Relaxed structures: Zr4N3

In Zr4N3, a fraction x of the N atoms was replaced by C. Every composition used one cell of 14 atoms with 6 of these sites, and the atoms and the lattice relaxed.

Zr4CN2 (Imma), relaxed in r2SCAN (VASP):
{"group": "Imma", "cell": {"a": 6.58, "b": 9.212, "c": 6.571}, "sites": [["C", "4a", 0, 0, 0], ["N", "4b", 0, 0, 0.5], ["N", "4c", 0.25, 0.25, 0.25], ["Zr", "4e", 0, 0.25, 0.0131], ["Zr", "4e", 0, 0.25, 0.4867], ["Zr", "8g", 0.25, 0.0042, 0.25]]}

Zr4CN2 (Imma), relaxed in PBEsol (VASP):
{"group": "Imma", "cell": {"a": 6.525, "b": 9.153, "c": 6.514}, "sites": [["C", "4a", 0, 0, 0], ["N", "4b", 0, 0, 0.5], ["N", "4c", 0.25, 0.25, 0.25], ["Zr", "4e", 0, 0.25, 0.0128], ["Zr", "4e", 0, 0.25, 0.4866], ["Zr", "8g", 0.25, 0.0048, 0.25]]}

Zr4C2N (Cmmm), relaxed in r2SCAN (VASP):
{"group": "Cmmm", "cell": {"a": 6.668, "b": 9.243, "c": 3.314}, "sites": [["C", "4e", 0.25, 0.25, 0], ["N", "2c", 0, 0.5, 0.5], ["Zr", "4g", 0.2341, 0.5, 0], ["Zr", "4j", 0, 0.2524, 0.5]]}

Zr4C2N (Cmmm), relaxed in PBEsol (VASP):
{"group": "Cmmm", "cell": {"a": 6.601, "b": 9.186, "c": 3.285}, "sites": [["C", "4e", 0.25, 0.25, 0], ["N", "2c", 0, 0.5, 0.5], ["Zr", "4g", 0.2351, 0.5, 0], ["Zr", "4j", 0, 0.2535, 0.5]]}

Zr8C5N (Immm), relaxed in PBEsol (VASP):
{"group": "Immm", "cell": {"a": 6.586, "b": 6.622, "c": 9.233}, "sites": [["C", "2d", 0, 0.5, 0], ["C", "8k", 0.25, 0.25, 0.25], ["N", "2c", 0, 0, 0.5], ["Zr", "4i", 0, 0, 0.2549], ["Zr", "4j", 0, 0.5, 0.2468], ["Zr", "8n", 0.2496, 0.2363, 0.5]]}

Zr4C3 (Cmmm), relaxed in r2SCAN (VASP):
{"group": "Cmmm", "cell": {"a": 6.695, "b": 9.369, "c": 3.335}, "sites": [["C", "2c", 0, 0.5, 0.5], ["C", "4e", 0.25, 0.25, 0], ["Zr", "4g", 0.2372, 0.5, 0], ["Zr", "4j", 0, 0.2553, 0.5]]}

Zr4C3 (Cmmm), relaxed in PBEsol (VASP):
{"group": "Cmmm", "cell": {"a": 6.631, "b": 9.293, "c": 3.305}, "sites": [["C", "2c", 0, 0.5, 0.5], ["C", "4e", 0.25, 0.25, 0], ["Zr", "4g", 0.2379, 0.5, 0], ["Zr", "4j", 0, 0.2549, 0.5]]}
